Relaxed structures: Ti3B2

In Ti3B2, one Ti atom in 18 (12-fold site) was replaced by V or Zr. All runs used one cell of 30 atoms, in which the atoms and the lattice relaxed.

Ti3B2 (P4/mbm), relaxed in HSE06:
{"group": "P4/mbm", "cell": {"a": 6.01, "c": 3.221}, "sites": [["B", "4g", 0.1047, 0.3953, 0], ["Ti", "2a", 0, 0, 0], ["Ti", "4h", 0.1777, 0.6777, 0.5]]}

V substituting for Ti (12-fold site) in Ti3B2 (P4/mbm), 1 in 18, relaxed in r2SCAN:
{"group": "P4/m", "cell": {"a": 6.018, "c": 9.634}, "sites": [["B", "4j", 0.1053, 0.3946, 0], ["B", "8l", 0.1043, 0.3959, 0.3326], ["Ti", "1c", 0.5, 0.5, 0], ["Ti", "2g", 0, 0, 0.3331], ["Ti", "2h", 0.5, 0.5, 0.3331], ["Ti", "4k", 0.1796, 0.6787, 0.5], ["Ti", "8l", 0.1767, 0.683, 0.1639], ["V", "1a", 0, 0, 0]]}

V substituting for Ti (12-fold site) in Ti3B2 (P4/mbm), 1 in 18, relaxed in PBEsol:
{"group": "P4/m", "cell": {"a": 5.983, "c": 9.522}, "sites": [["B", "4j", 0.105, 0.3936, 0], ["B", "8l", 0.1047, 0.3957, 0.3327], ["Ti", "1c", 0.5, 0.5, 0], ["Ti", "2g", 0, 0, 0.333], ["Ti", "2h", 0.5, 0.5, 0.3334], ["Ti", "4k", 0.1796, 0.6791, 0.5], ["Ti", "8l", 0.1772, 0.6829, 0.1644], ["V", "1a", 0, 0, 0]]}

V substituting for Ti (12-fold site) in Ti3B2 (P4/mbm), 1 in 18, relaxed in HSE06:
{"group": "P4/m", "cell": {"a": 5.993, "c": 9.625}, "sites": [["B", "4j", 0.1074, 0.3946, 0], ["B", "8l", 0.1044, 0.3951, 0.3324], ["Ti", "1c", 0.5, 0.5, 0], ["Ti", "2g", 0, 0, 0.3335], ["Ti", "2h", 0.5, 0.5, 0.3335], ["Ti", "4k", 0.1791, 0.6771, 0.5], ["Ti", "8l", 0.1749, 0.6829, 0.1627], ["V", "1a", 0, 0, 0]]}

Zr substituting for Ti (12-fold site) in Ti3B2 (P4/mbm), 1 in 18, relaxed in r2SCAN:
{"group": "P4/m", "cell": {"a": 6.064, "c": 9.721}, "sites": [["B", "4j", 0.1094, 0.407, 0], ["B", "8l", 0.1038, 0.3953, 0.3347], ["Ti", "1c", 0.5, 0.5, 0], ["Ti", "2g", 0, 0, 0.3348], ["Ti", "2h", 0.5, 0.5, 0.3339], ["Ti", "4k", 0.1795, 0.6787, 0.5], ["Ti", "8l", 0.1801, 0.6766, 0.17], ["Zr", "1a", 0, 0, 0]]}

Zr substituting for Ti (12-fold site) in Ti3B2 (P4/mbm), 1 in 18, relaxed in PBEsol:
{"group": "P4/m", "cell": {"a": 6.028, "c": 9.599}, "sites": [["B", "4j", 0.1098, 0.4063, 0], ["B", "8l", 0.1042, 0.3951, 0.3347], ["Ti", "1c", 0.5, 0.5, 0], ["Ti", "2g", 0, 0, 0.335], ["Ti", "2h", 0.5, 0.5, 0.3335], ["Ti", "4k", 0.1799, 0.6791, 0.5], ["Ti", "8l", 0.1802, 0.677, 0.1697], ["Zr", "1a", 0, 0, 0]]}

Zr substituting for Ti (12-fold site) in Ti3B2 (P4/mbm), 1 in 18, relaxed in HSE06:
{"group": "P4/m", "cell": {"a": 6.044, "c": 9.693}, "sites": [["B", "4j", 0.11, 0.4061, 0], ["B", "8l", 0.1043, 0.3943, 0.3344], ["Ti", "1c", 0.5, 0.5, 0], ["Ti", "2g", 0, 0, 0.3352], ["Ti", "2h", 0.5, 0.5, 0.3335], ["Ti", "4k", 0.1787, 0.677, 0.5], ["Ti", "8l", 0.1792, 0.6755, 0.1696], ["Zr", "1a", 0, 0, 0]]}
